Computed properties of AlB2N2Sb (Cm)

This crystal was built from AlB2N2P (Cm; itself made from BN by substitution) by replacing P by Sb.

Structure relaxed by rVV10 in our DFT code. Also run on that structure: the hybrid HSE06 (VASP). Relaxed separately: r2SCAN+rVV10 (VASP).

Computing times, on virtual CPUs of a shared Intel Xeon (Granite Rapids) server
Method | k-points | One run
rVV10 (our DFT code) | 6×6×6 | 34 s on 1 CPU
r2SCAN+rVV10 (VASP) | 6×6×6 | not given
HSE06 (VASP) | 4×4×3 | not given
One run is the wall time to compute the 6-atom cell from scratch, at fixed geometry with those k-points, plus any analysis of its bands, orbitals and charges, which differs between methods.

A machine-learned potential finds that this structure, once disturbed, distorts and gains at least 145 meV per atom. The HSE06 k-mesh misses a band edge, which was reached by a step of 0.18 eV along the rVV10 bands. The geometry comes from the rVV10 functional, which tends to make lattice constants too large, by up to about 3%.

Property | Method and value
Band gap (eV) | rVV10 gives 0.03, HSE06 gives 0.72, r2SCAN+rVV10 gives 0.52
Formation energy (eV/atom) | rVV10 gives −0.163
Volume per atom (Å³) | rVV10 gives 16.23, r2SCAN+rVV10 gives 15.83
Harmonic-mean electron mass (m_e) | r2SCAN+rVV10 gives 0.380
Harmonic-mean hole mass (m_e) | r2SCAN+rVV10 gives 0.40
Highest TO phonon at Γ (cm⁻¹) | rVV10 gives 1150

LDA in the program VASP disagrees on the formation energy, giving −0.287 eV/atom.

At 0 K, rVV10 finds it unstable, with imaginary vibration at the zone centre (down to 96i cm⁻¹).

data_AlB2N2Sb
_symmetry_space_group_name_H-M 'Cm'
_symmetry_Int_Tables_number 8
_cell_length_a 5.585
_cell_length_b 7.739
_cell_length_c 5.051
_cell_angle_alpha 90
_cell_angle_beta 116.88
_cell_angle_gamma 90
loop_
_atom_site_label
_atom_site_fract_x
_atom_site_fract_y
_atom_site_fract_z
B1 0.411 0 0.751
B2 0.5887 0 0.3404
N1 0.6112 0 0.6435
N2 0.389 0 0.0312
Al1 0.0001 0 0.8748
Sb1 0.9999 0 0.3591